Crystal record: Sr3NbFe2Se9 (P-3m1)

This crystal was derived from Sr3NbFe2O9 (P-3m1) by replacing O by Se.

We optimised the atoms and lattice with plane-wave PBEsol in our DFT code, keeping the symmetry. We then ran the hybrid HSE06 (our DFT code) on the result. For comparison we relaxed it with r2SCAN (VASP).

Computing times, on virtual CPUs of a shared AMD EPYC server
Method | k-points | One run
PBEsol (our DFT code) | 5×5×4 | 92 s on 1 CPU
r2SCAN (VASP) | 5×5×4 | not given
OFR2 (VASP) | 5×5×4 | not given
HSE06 (our DFT code) | 5×5×4 | 95 s on 16 CPUs
One run is the wall time to compute the 15-atom cell from scratch, at fixed geometry with those k-points, plus any analysis of its bands, orbitals and charges, which differs between methods.

A machine-learned potential finds that this structure, once disturbed, distorts and gains at least 100 meV per atom. HSE06 tends to make a metal's bands too wide and its moments too large, so a GGA is often nearer to measurement. The density of states is a broadened average over interpolated bands, and can be 20% or more from the value at the Fermi level itself. Bulk Sr3NbFe2Se9 was computed with parallel spins. At its relaxed geometry under PBEsol, one antiparallel start ends about 155 meV per magnetic atom higher, and no other order was tried.

data_Sr3NbFe2Se9
_symmetry_space_group_name_H-M 'P-3m1'
_symmetry_Int_Tables_number 164
_cell_length_a 6.94
_cell_length_b 6.94
_cell_length_c 8.419
_cell_angle_alpha 90
_cell_angle_beta 90
_cell_angle_gamma 120
loop_
_atom_site_label
_atom_site_fract_x
_atom_site_fract_y
_atom_site_fract_z
Se1 0 0.5 0
Se2 0.3469 0.1735 0.3293
Fe1 0.6667 0.3333 0.1443
Sr1 0 0 0
Sr2 0.3333 0.6667 0.3382
Nb1 0 0 0.5

Property | PBEsol | HSE06 | r2SCAN
Formation energy (eV/atom) | −0.838 | n/a | n/a
Spin moment per atom (μB) | 0.43 | 0.65 | 0.56
Volume per atom (Å³) | 23.41 | n/a | n/a
Density of states within 0.4 eV of E_F (states/eV per atom) | 0.70 | 0.32 | 0.57
Highest phonon at Γ (cm⁻¹) | 263 | n/a | n/a

It has no band gap in PBEsol, and the states at the Fermi level are mainly Se p and Fe d. It has none in HSE06 either. PBEsol+DMFT in the program w2dynamics has no result, as it moved more charge than its fixed density allows.

At 0 K, PBEsol finds it unstable, with imaginary vibration at the zone centre (down to 80i cm⁻¹).